Computed properties of Pd3Cd3Sb2 (Pm)

The starting structure is that of Ag3Sn (Pmmn), with Sn replaced by Sb and Ag replaced by equal parts of Pd and Cd in one ordered arrangement.

How was it computed?
PBEsol: plane-wave DFT (VASP), gave the structure
PET-OMat-S: machine-learned potential, relaxed for itself

Computing times, on virtual CPUs of a shared server
Method | k-points | One run
PBEsol (VASP) | 8×9×6 | 3.7 min on 2 CPUs
SCAN (VASP) | 8×9×6 | 5 min on 8 CPUs
PET-OMat-S | n/a | under 1 s on 1 CPU
One run is the wall time to compute the 8-atom cell from scratch, at fixed geometry with those k-points, plus any analysis of its bands, orbitals and charges, which differs between methods.

The density of states is a broadened average over interpolated bands, and can be 20% or more from the value at the Fermi level itself.

What does the calculation predict?
Property | Method and value
Formation energy (eV/atom) | PBEsol gives −0.257, PET-OMat-S gives −0.256
Volume per atom (Å³) | PBEsol gives 19.21, PET-OMat-S gives 20.40
Bulk modulus (GPa) | PET-OMat-S gives 74
Density of states at E_F (states/eV per atom) | PBEsol gives 0.40

It has no band gap in PBEsol.

What is known of its stability?
At 0 K, PET-OMat-S finds a vibration that is very soft or unstable.

Where are the atoms?
The crystal is monoclinic (Pm). Its primitive cell in POSCAR format:
Pd3Cd3Sb2
1.0
-1.5047 5.21 0
0 0 4.4733
6.5913 0.0072 0
Pd Cd Sb
3 3 2
Direct
0.8464 0.5 0.7137
0.151 0 0.31
0.8319 0.5 0.2011
0.2987 0.5 0.0792
0.6826 0 0.4212
0.1603 0 0.778
0.7171 0 0.9599
0.3121 0.5 0.5369